Relaxed structures: AuCdSb

Films of AuCdSb with (110) faces were cut to different thicknesses. Each has the bulk's composition, and bare surfaces. Indices refer to the conventional cell of the ordered crystal (F-43m). The in-plane lattice was held at the bulk's, and all atoms relaxed.

The (110) surface of AuCdSb (F-43m), 4.7 Å film, relaxed in PBE (VASP):
6
Lattice="4.7198 0 0 0 6.6748 0 0 0 15.3599" pbc="T T F"
Sb 2.36 3.505 6.386
Au 0 5.018 6.665
Cd 2.36 6.496 6.671
Au 2.36 1.68 8.694
Cd 0 3.159 8.689
Sb 0 0.167 8.974

The (110) surface of AuCdSb (F-43m), 7.1 Å film, relaxed in PBE (VASP):
9
Lattice="4.7198 0 0 0 6.6748 0 0 0 17.7198" pbc="T T F"
Sb 2.36 3.411 6.292
Au 0 4.892 6.632
Cd 2.36 6.521 6.769
Sb 0 0.179 8.86
Au 2.36 1.917 8.86
Cd 0 3.297 8.86
Cd 2.36 6.521 10.951
Au 0 4.892 11.088
Sb 2.36 3.411 11.428

The (110) surface of AuCdSb (F-43m), 9.4 Å film, relaxed in PBE (VASP):
12
Lattice="4.7198 0 0 0 6.6748 0 0 0 20.0797" pbc="T T F"
Sb 2.36 3.344 6.408
Cd 2.36 6.529 6.614
Au 0 4.847 6.662
Sb 0 0.137 8.787
Au 2.36 1.813 8.835
Cd 0 3.355 9.018
Cd 2.36 0.018 11.062
Au 0 5.15 11.244
Sb 2.36 3.475 11.293
Au 2.36 1.509 13.418
Cd 0 3.192 13.466
Sb 0 0.006 13.672

The (110) surface of AuCdSb (F-43m), 11.8 Å film, relaxed in PBE (VASP):
15
Lattice="4.7198 0 0 0 6.6748 0 0 0 22.4396" pbc="T T F"
Sb 2.36 3.283 6.379
Cd 2.36 6.538 6.555
Au 0 4.828 6.67
Sb 0 0.076 8.841
Au 2.36 1.766 8.808
Cd 0 3.309 8.995
Cd 2.36 0.177 11.22
Sb 2.36 3.459 11.22
Au 0 5.154 11.22
Cd 0 3.309 13.444
Sb 0 0.076 13.598
Au 2.36 1.766 13.632
Au 0 4.828 15.769
Cd 2.36 6.538 15.885
Sb 2.36 3.283 16.061
